Relaxed structures: Ca2IrSn8

One point defect at a time was put into Ca2IrSn8: Sn vacancy (site 1 of 3); Sn vacancy (site 2 of 3); Ca-on-Sn antisite (site 3 of 3). The perfect cell has 33 atoms. Its lattice was held, and the atoms relaxed.

Ca2IrSn8 (P4/mmm), relaxed in r2SCAN:
{"group": "P4/mmm", "cell": {"a": 4.703, "c": 12.511}, "sites": [["Ca", "2g", 0, 0, 0.3059], ["Ir", "1a", 0, 0, 0], ["Sn", "2e", 0, 0.5, 0.5], ["Sn", "2h", 0.5, 0.5, 0.3046], ["Sn", "4i", 0, 0.5, 0.1211]]}

Ca2IrSn8 (P4/mmm), relaxed in PBEsol:
{"group": "P4/mmm", "cell": {"a": 4.67, "c": 12.361}, "sites": [["Ca", "2g", 0, 0, 0.3058], ["Ir", "1a", 0, 0, 0], ["Sn", "2e", 0, 0.5, 0.5], ["Sn", "2h", 0.5, 0.5, 0.3074], ["Sn", "4i", 0, 0.5, 0.1224]]}

A neutral Sn vacancy (site 1 of 3) in Ca2IrSn8 (P4/mmm), 33-atom cell, relaxed in r2SCAN:
{"group": "P2/m", "cell": {"a": 6.651, "b": 12.511, "c": 10.516, "beta": 108.43}, "sites": [["Ca", "2k", 0, 0.3042, 0.5], ["Ca", "4o", 0.3416, 0.3082, 0.165], ["Ir", "1c", 0, 0, 0.5], ["Ir", "2m", 0.3283, 0, 0.1654], ["Sn", "1b", 0, 0.5, 0], ["Sn", "2i", 0, 0.1237, 0], ["Sn", "2j", 0.5, 0.1218, 0], ["Sn", "2l", 0.5, 0.2943, 0.5], ["Sn", "2n", 0.1779, 0.5, 0.3381], ["Sn", "2n", 0.3259, 0.5, 0.668], ["Sn", "4o", 0.1593, 0.3215, 0.8319], ["Sn", "4o", 0.1649, 0.1219, 0.3315], ["Sn", "4o", 0.3326, 0.1209, 0.67]]}

A neutral Sn vacancy (site 1 of 3) in Ca2IrSn8 (P4/mmm), 33-atom cell, relaxed in PBEsol:
{"group": "P2/m", "cell": {"a": 6.605, "b": 12.361, "c": 10.443, "beta": 108.43}, "sites": [["Ca", "2k", 0, 0.3047, 0.5], ["Ca", "4o", 0.3401, 0.3079, 0.1662], ["Ir", "1c", 0, 0, 0.5], ["Ir", "2m", 0.3296, 0, 0.1657], ["Sn", "1b", 0, 0.5, 0], ["Sn", "2i", 0, 0.1244, 0], ["Sn", "2j", 0.5, 0.1229, 0], ["Sn", "2l", 0.5, 0.3038, 0.5], ["Sn", "2n", 0.1747, 0.5, 0.3371], ["Sn", "2n", 0.3267, 0.5, 0.67], ["Sn", "4o", 0.1623, 0.317, 0.8335], ["Sn", "4o", 0.1657, 0.1234, 0.3322], ["Sn", "4o", 0.3329, 0.1225, 0.6686]]}

A neutral Sn vacancy (site 2 of 3) in Ca2IrSn8 (P4/mmm), 33-atom cell, relaxed in r2SCAN:
{"group": "Cmm2", "cell": {"a": 6.651, "b": 19.952, "c": 12.511}, "sites": [["Ca", "2a", 0, 0, 0.3099], ["Ca", "2a", 0, 0, 0.7011], ["Ca", "4e", 0, 0.3319, 0.6956], ["Ca", "4e", 0, 0.3383, 0.3051], ["Ir", "2a", 0, 0, 0.9925], ["Ir", "4e", 0, 0.3331, 0.0041], ["Sn", "2b", 0, 0.5, 0.6951], ["Sn", "4c", 0.25, 0.25, 0.1241], ["Sn", "4c", 0.25, 0.25, 0.4955], ["Sn", "4c", 0.25, 0.25, 0.8811], ["Sn", "4e", 0, 0.1653, 0.6818], ["Sn", "4e", 0, 0.1664, 0.3002], ["Sn", "8f", 0.2406, 0.4195, 0.5014], ["Sn", "8f", 0.243, 0.4218, 0.123], ["Sn", "8f", 0.2454, 0.087, 0.8802]]}

A neutral Sn vacancy (site 2 of 3) in Ca2IrSn8 (P4/mmm), 33-atom cell, relaxed in PBEsol:
{"group": "Cmm2", "cell": {"a": 6.605, "b": 19.815, "c": 12.361}, "sites": [["Ca", "2a", 0, 0, 0.3075], ["Ca", "2a", 0, 0, 0.6988], ["Ca", "4e", 0, 0.3327, 0.6943], ["Ca", "4e", 0, 0.3374, 0.3043], ["Ir", "2a", 0, 0, 0.9939], ["Ir", "4e", 0, 0.3329, 0.0021], ["Sn", "2b", 0, 0.5, 0.6951], ["Sn", "4c", 0.25, 0.25, 0.1244], ["Sn", "4c", 0.25, 0.25, 0.4968], ["Sn", "4c", 0.25, 0.25, 0.8785], ["Sn", "4e", 0, 0.1656, 0.686], ["Sn", "4e", 0, 0.1664, 0.3067], ["Sn", "8f", 0.2429, 0.419, 0.4999], ["Sn", "8f", 0.2432, 0.4209, 0.1241], ["Sn", "8f", 0.2465, 0.0861, 0.8785]]}

A neutral Ca-on-Sn antisite (site 3 of 3) in Ca2IrSn8 (P4/mmm), 33-atom cell, relaxed in r2SCAN:
33
Lattice="4.7027 4.7027 0 -9.4054 4.7027 0 0 0 12.5112" pbc="T T T"
Sn -4.618 2.364 1.492
Sn -7.112 4.689 1.479
Sn -2.293 4.716 1.479
Sn 2.351 4.703 1.505
Sn -4.787 7.041 1.492
Ca 0 2.351 1.573
Sn -2.351 7.054 3.681
Ca -4.703 4.703 3.785
Sn -2.297 2.353 3.901
Sn 2.297 2.35 3.901
Ca -0.015 4.854 3.966
Ca -4.688 9.254 3.966
Sn -4.691 2.416 6.267
Sn 0 2.351 6.298
Sn -7.043 4.713 6.279
Sn -2.362 4.693 6.279
Sn 2.351 4.703 6.284
Sn -4.715 6.99 6.267
Sn 2.289 2.319 8.736
Sn -2.289 2.383 8.736
Ca -4.703 4.703 8.672
Ca 0.034 4.761 8.68
Sn -2.351 7.054 8.66
Ca -4.737 9.347 8.68
Sn -4.687 2.409 10.955
Sn 0 2.351 11.009
Sn -7.067 4.683 10.968
Sn -2.338 4.723 10.968
Sn 2.351 4.703 10.98
Sn -4.719 6.997 10.955
Ir 0.007 4.815 12.403
Ir -4.71 9.293 12.403
Ir -4.703 4.703 12.502

A neutral Ca-on-Sn antisite (site 3 of 3) in Ca2IrSn8 (P4/mmm), 33-atom cell, relaxed in PBEsol:
33
Lattice="4.6704 4.6704 0 -9.3408 4.6704 0 0 0 12.361" pbc="T T T"
Sn -4.603 2.348 1.496
Sn -7.058 4.656 1.485
Sn -2.283 4.684 1.485
Sn 2.335 4.67 1.501
Sn -4.738 6.992 1.496
Ca 0 2.335 1.558
Ca -4.67 4.67 3.746
Sn -2.335 7.006 3.732
Sn -2.288 2.341 3.861
Sn 2.288 2.329 3.861
Ca -0.01 4.813 3.904
Ca -4.661 9.198 3.904
Sn 0 2.335 6.204
Sn -4.653 2.388 6.192
Sn -7.003 4.671 6.199
Sn -2.337 4.67 6.199
Sn 2.335 4.67 6.208
Sn -4.688 6.953 6.192
Sn -2.335 7.006 8.537
Sn 2.283 2.311 8.587
Sn -2.283 2.36 8.587
Ca -4.67 4.67 8.563
Ca 0.027 4.713 8.576
Ca -4.697 9.299 8.576
Sn -4.652 2.384 10.809
Sn -7.016 4.655 10.824
Sn -2.325 4.686 10.824
Sn 2.335 4.67 10.829
Sn -4.689 6.956 10.809
Sn 0 2.335 10.869
Ir 0.007 4.768 12.266
Ir -4.677 9.243 12.266
Ir -4.67 4.67 12.353
